Trigonal InBiTe2 from first principles

The starting structure is a calculated one from the Alexandria database (agm005115339).

Structure relaxed by r2SCAN in our DFT code. Also run on that structure: RPA@r2SCAN (VASP). Relaxed separately: the hybrid HSE06 (our DFT code) and PBEsol (our DFT code).

Computing times, on virtual CPUs of a shared AMD EPYC server
Method | k-points | One run
r2SCAN (our DFT code) | 9×9×9 | 95 s on 1 CPU
r2SCAN (VASP) | 9×9×9 | not given
PBEsol (our DFT code) | 9×9×9 | 58 s on 1 CPU
LAK (VASP) | 9×9×9 | not given
mTASK (VASP) | 9×9×9 | not given
RS-DDH (VASP) | 5×5×5 | not given
HSE06 (our DFT code) | 4×4×4 | 71 s on 1 CPU
RPA@r2SCAN (VASP) | n/a | not given
One run is the wall time to compute the 4-atom cell from scratch, at fixed geometry with those k-points, plus any analysis of its bands, orbitals and charges, which differs between methods. One run of RS-DDH (VASP) leaves out the run for its permittivity. Semilocal runs correct the energies, forces and stresses of HSE06 (our DFT code) for a coarse k-mesh, and a single run's time leaves them out. The RPA's time for a cell covers about twenty starts of its program, on the primitive cell and several k-meshes, which count as one run.

Spin-orbit coupling is left out of the properties listed below, though the crystal holds Bi and Te. The RPA's numerical error is about 5 meV per atom in a crystal with a clear gap and 15 in one without, or at times three times that, so it doesn't resolve smaller differences. The HSE06 k-mesh is coarse, which can put its gap about 0.05 eV off.

Band gap (eV): r2SCAN gives 0.42, HSE06 gives 0.52, PBEsol gives 0.00
Formation energy (eV/atom): r2SCAN gives −0.254, HSE06 gives −0.248, PBEsol gives −0.194, RPA@r2SCAN gives −0.234
Volume per atom (Å³): r2SCAN gives 35.54, HSE06 gives 35.16, PBEsol gives 33.12
Bulk modulus (GPa): PBEsol gives 31
Harmonic-mean electron mass (m_e): r2SCAN gives 0.234
Harmonic-mean hole mass (m_e): r2SCAN gives 0.25, HSE06 gives 0.19
Shear modulus (GPa): PBEsol gives 15
Debye temperature from elasticity (K): PBEsol gives 151

In r2SCAN the gap is indirect; the valence edge is mainly Te p and In s; the conduction edge is mainly In p and Bi p. Local-orbital vdW-DF2 in the program SIESTA disagrees on the volume per atom, giving 41.40 Å³. mTASK in the program VASP disagrees on the band gap, giving 0.84 eV.

At 0 K, r2SCAN finds no imaginary vibration at the zone centre.

Trigonal, R3m (No. 160, hexagonal axes), with a = 4.457 Å, c = 24.787 Å
In 3a (0, 0, 0.1764)
Te 3a (0, 0, 0.4038), 3a (0, 0, 0.5877)
Bi 3a (0, 0, 0.0002)

In has 6 Te at 3.22 to 3.68 Å; Bi has 6 Te at 3.11 to 3.23 Å.